Relaxed structures: La2FeO2S2

Films of La2FeO2S2 with (010) faces were cut to different thicknesses. Each has the bulk's composition, and bare surfaces. Indices refer to the conventional cell of the ordered crystal (C2/m). The in-plane lattice was held at the bulk's, and all atoms relaxed.

The (010) surface of La2FeO2S2 (C2/m), 3.9 Å film, spin-polarized, relaxed in PBEsol (VASP):
14
Lattice="9.5358 0 0 -0.7844 6.7329 0 0 0 14.9407" pbc="T T F"
O 2.735 2.455 6.33
O 6.017 4.278 6.33
Fe 4.376 3.366 6.639
S 8.81 1.693 6.834
S -0.058 5.04 6.834
La 2.803 0.228 6.856
La 5.948 6.505 6.856
S 5.102 1.673 8.107
La 1.573 3.139 8.085
La 7.179 3.594 8.085
S 3.65 5.06 8.107
Fe 0 0 8.302
O 1.641 0.912 8.611
O 7.11 5.821 8.611

The (010) surface of La2FeO2S2 (C2/m), 5.8 Å film, spin-polarized, relaxed in PBEsol (VASP):
21
Lattice="9.5358 0 0 -0.7844 6.7329 0 0 0 16.8815" pbc="T T F"
La 2.342 0.535 6.406
La 6.41 6.198 6.406
O 2.765 2.686 6.492
O 5.986 4.047 6.492
S 9.101 1.578 6.745
S -0.349 5.155 6.745
Fe 4.376 3.366 7.241
Fe 0 0 8.441
O 1.942 0.909 8.441
S 5.237 1.489 8.441
La 1.424 3.299 8.441
La 7.328 3.434 8.441
S 3.514 5.244 8.441
O 6.809 5.824 8.441
Fe 4.376 3.366 9.64
S 9.101 1.578 10.137
S -0.349 5.155 10.137
O 2.765 2.686 10.39
O 5.986 4.047 10.39
La 2.342 0.535 10.476
La 6.41 6.198 10.476

The (010) surface of La2FeO2S2 (C2/m), 7.8 Å film, spin-polarized, relaxed in PBEsol (VASP):
28
Lattice="9.5358 0 0 -0.7844 6.7329 0 0 0 18.8222" pbc="T T F"
O 2.814 2.519 6.549
O 5.937 4.214 6.549
La 2.468 0.311 6.623
La 6.283 6.422 6.623
S 9.034 1.632 6.758
S -0.283 5.101 6.758
Fe 4.376 3.366 7.264
S 5.233 1.513 8.343
La 1.402 3.165 8.28
La 7.35 3.568 8.28
S 3.518 5.22 8.343
O 1.782 0.734 8.601
O 6.97 5.999 8.601
Fe 0 0 8.989
Fe 4.376 3.366 9.833
O 2.594 2.632 10.221
O 6.157 4.1 10.221
La 2.974 0.202 10.543
S 8.678 1.853 10.479
S 0.073 4.879 10.479
La 5.777 6.531 10.543
Fe 0 0 11.559
S 4.877 1.735 12.064
S 3.874 4.998 12.064
La 1.907 3.056 12.199
La 6.844 3.677 12.199
O 1.562 0.847 12.274
O 7.19 5.885 12.274
